Crystal record: Mn4Sb3As (P-6m2)

This crystal was derived from MnSb (P63/mmc) by replacing 25% of the Sb by As in an ordered pattern. Its cell repeats the parent's along one axis only, so it is a superlattice, whose gap and energy can be far from those of a well-mixed alloy.

How was it computed?
The geometry is from PBE (VASP, 500 eV cutoff) under symmetry constraints. Single-point runs followed with r2SCAN (VASP). Values from the machine-learned potential PET-OMat-S follow a separate relaxation.

Computing times, on virtual CPUs of a shared server
Method | k-points | One run
PBE (VASP) | 10×10×3 | 3.5 min on 2 CPUs
r2SCAN (VASP) | 10×10×3 | 9.3 min on 2 CPUs
PET-OMat-S | n/a | under 1 s on 1 CPU
One run is the wall time to compute the 8-atom cell from scratch, at fixed geometry with those k-points, plus any analysis of its bands, orbitals and charges, which differs between methods.

The density of states is a broadened average over interpolated bands, and can be 20% or more from the value at the Fermi level itself. The formation energy's elemental references include antiferromagnetic fcc Mn. The spins were started parallel, and another order may lie lower.

What does the calculation predict?
Property | PBE | PET-OMat-S | r2SCAN
Formation energy (eV/atom) | −0.061 | −0.069 | n/a
Spin moment per atom (μB) | 1.58 | n/a | 1.75
Volume per atom (Å³) | 19.33 | 19.12 | n/a
Bulk modulus (GPa) | n/a | 59 | n/a
Density of states within 0.4 eV of E_F (states/eV per atom) | 0.67 | n/a | 0.42

It has no band gap in PBE, and the states at the Fermi level are mainly Mn d.

What is known of its stability?
At 0 K, PET-OMat-S finds no imaginary vibration in a supercell of 32 atoms.

Where are the atoms?
The crystal is hexagonal (P-6m2). Its primitive cell in extended XYZ format, in Å:
8
Lattice="3.9924 0 0 -1.9962 3.4575 0 0 0 11.2006" pbc="T T T"
Mn 0 0 0.021
Mn 0 0 5.505
Mn 0 0 2.895
Mn 0 0 8.379
As 1.996 1.153 4.2
Sb 1.996 1.153 9.8
Sb 0 2.305 1.446
Sb 0 2.305 6.954